Orthorhombic Li2Mn2Ge2O7 from first principles

The starting structure is that of Na2Zn2Si2O7 (Ama2), with Zn replaced by Mn, Na replaced by Li, and Si replaced by Ge.

VASP relaxed the atoms and the lattice in PBE+U, with PBE PAW potentials (Li_sv, O, Mn_pv, Ge_d), a 520 eV cutoff, Gaussian smearing of 0.05 eV, U = 3.9 eV on Mn d and 2×5×5 k-points along the computed cell's own vectors. r2SCAN was run once at that geometry, with no U, from the same starting spins. The spins are collinear and spin–orbit coupling is left out, so no moment has an orbital part. An atom's moment is the part within a sphere round it, so the atoms' moments needn't add up to the cell's. In a test, such moments on V to Ni lay typically 0.2 to 0.4 μB from measured ordered moments. In a test, a search of spin orders like the one below ended with antiparallel spins for three in four known antiferromagnets, and with parallel ones for seven in eight ferromagnets.

Computing times, on virtual CPUs of a shared server
Method | k-points | Work | Runs | Total CPU time
PBE+U (VASP) | 2×5×5 | 1 cell of 26 atoms, relaxed | 6 | 3.4 h
r2SCAN (VASP) | 2×5×5 | 1 cell of 26 atoms, fixed geometry | 1 | 78 min
A total includes any relaxation, mostly from another method's geometry, and further runs for band edges, spin states, other properties or references, whose cells and meshes can differ.

A machine-learned potential finds that the relaxed structure, once disturbed, distorts and gains about 8 meV per atom or more. The atoms moved far, or the cell changed much in shape, as it relaxed. So its bonds may not be those of the starting structure. The PBE+U formation energy is against the pure elements, each relaxed by the same method but with no U on Mn. It includes the fitted corrections of Wang et al. (2021) that the Materials Project uses: −0.687 eV for each O and −1.668 eV for each Mn. In a test on known compounds, such values lay typically 0.05 eV per atom from measured enthalpies, and over 0.18 in one case of ten. It doesn't show whether the crystal is stable against other compounds.

The crystal is orthorhombic (Ama2). Its 26-atom cell in extended XYZ format, in Å:
26
Lattice="14.4042 0 0 0 4.8767 2.7088 0 -4.8767 2.7088" pbc="T T T"
Li 3.601 -3.73 2.118
Li 10.803 3.73 2.118
Li 7.202 0 0.471
Li 0 0 0.471
O 5.102 0.595 3.797
O 9.302 -0.595 3.797
O 2.1 0.595 3.797
O 12.305 -0.595 3.797
O 6.323 -2.042 3.844
O 8.081 2.042 3.844
O 0.879 -2.042 3.844
O 13.525 2.042 3.844
O 5.76 -0.859 1.316
O 8.644 0.859 1.316
O 1.442 -0.859 1.316
O 12.962 0.859 1.316
O 10.803 1.847 2.997
O 3.601 -1.847 2.997
Mn 6.119 2.198 3.076
Mn 8.285 -2.198 3.076
Mn 1.083 2.198 3.076
Mn 13.321 -2.198 3.076
Ge 5.204 -0.959 2.98
Ge 9.201 0.959 2.98
Ge 1.998 -0.959 2.98
Ge 12.406 0.959 2.98

Spin moments in μB, in the same order of atoms:
PBE+U: 0.00 0.00 0.00 0.00 0.02 −0.02 −0.02 0.02 0.00 0.00 0.00 0.00 0.02 −0.02 −0.02 0.02 0.00 0.00 4.57 −4.57 −4.57 4.57 0.02 −0.02 −0.02 0.02
r2SCAN: 0.00 0.00 0.00 0.00 0.04 −0.04 −0.04 0.04 0.00 0.00 0.00 0.00 0.04 −0.04 −0.04 0.04 0.00 0.00 4.47 −4.47 −4.47 4.47 0.02 −0.02 −0.02 0.02

Property | Method and value
Net spin moment of the 26-atom cell | PBE+U gives 0.00 μB, r2SCAN gives 0.00 μB
Formation energy | PBE+U gives −2.135 eV/atom
Volume | PBE+U gives 14.64 Å³ per atom

In PBE+U the state given has antiparallel spins that cancel, and a gap at the computed k-points. Its spins started with sizes of 5 μB on Mn. The crystal was first relaxed from a start with parallel spins, and two other patterns of signs were then tried at that geometry. The lower lay 13 meV per atom of Mn below the first state, so it was relaxed in its turn and is the one given. The first had parallel spins, with a net moment of 20.00 μB for this cell. An order that wasn't tried may lie lower. The relaxation kept the symmetry of the atoms and their starting spins. Any distortions of under 0.02 Å were then averaged out.